NbMoO5 (P4/nmm)

NbMoO5 was derived from VMoO5 (P4/n) by replacing V by Nb.

Method
Structure relaxed by r2SCAN in the program VASP. Relaxed separately: the machine-learned potential MACE-MPA-0 and mBEEF (VASP).

Computing times, on virtual CPUs of a shared Intel Xeon server
Method | k-points | One run
r2SCAN (VASP) | 5×5×7 | not given
r2SCAN (GPAW) | 5×5×7 | 4.1 min on 8 CPUs
SCAN (VASP) | 5×5×7 | not given
mBEEF (VASP) | 5×5×7 | not given
HSE06 (VASP) | 3×3×4 | not given
MACE-MPA-0 | n/a | under 1 s on 1 CPU
PBEsol+DMFT (w2dynamics) | 8×6×6 | not given
One run is the wall time to compute the 14-atom cell from scratch, at fixed geometry with those k-points, plus any analysis of its bands, orbitals and charges, which differs between methods. DMFT's k-points and times are for primitive cells, which can have fewer atoms, and one run covers its bands and all the iterations of its loop.

mBEEF is a meta-GGA that was fitted to molecules, solids and adsorption together. The density of states is a broadened average over interpolated bands, and can be 20% or more from the value at the Fermi level itself. A review of the runs doubts the band gap from r2SCAN (VASP), SCAN (VASP), mBEEF (VASP) and HSE06 (VASP), as a missing or small moment may come from starting with too little spin, or none.

Structure
The crystal is tetragonal (P4/nmm). Its primitive cell in extended XYZ format, in Å:
14
Lattice="6.9968 0 0 0 6.9968 0 0 0 4.006" pbc="T T T"
O 3.498 0 3.046
O 0 3.498 0.96
O 2.001 3.498 3.017
O 1.498 0 0.989
O 0 5.499 3.017
O 3.498 4.996 0.989
O 4.996 3.498 3.017
O 5.499 0 0.989
O 0 1.498 3.017
O 3.498 2.001 0.989
Nb 3.498 0 1.232
Nb 0 3.498 2.774
Mo 3.498 3.498 0
Mo 0 0 0

Properties
Property | r2SCAN | MACE-MPA-0 | mBEEF
Formation energy (eV/atom) | −2.466 | n/a | −2.508
Volume per atom (Å³) | 14.01 | 15.10 | 14.35
Bulk modulus (GPa) | n/a | 81 | n/a
Density of states within 0.4 eV of E_F (states/eV per atom) | 0.32 | n/a | 0.34

It has no band gap in r2SCAN, and the states at the Fermi level are mainly Mo d and Nb d. Dynamical mean-field theory (PBEsol+DMFT in w2dynamics; U = 3.7 eV and J = 0.53 eV on Mo d; U = 3.1 eV and J = 0.48 eV on Nb d; a static U of 8 eV on O p) describes the paramagnet at 600 K. Such results depend on U and J, and some true Mott insulators stay metals. The paramagnet is a Fermi liquid. It has a mass enhancement of 1.3 and no large unscreened d moment.

Stability
At 0 K, MACE-MPA-0 finds no imaginary vibration in a supercell of 28 atoms.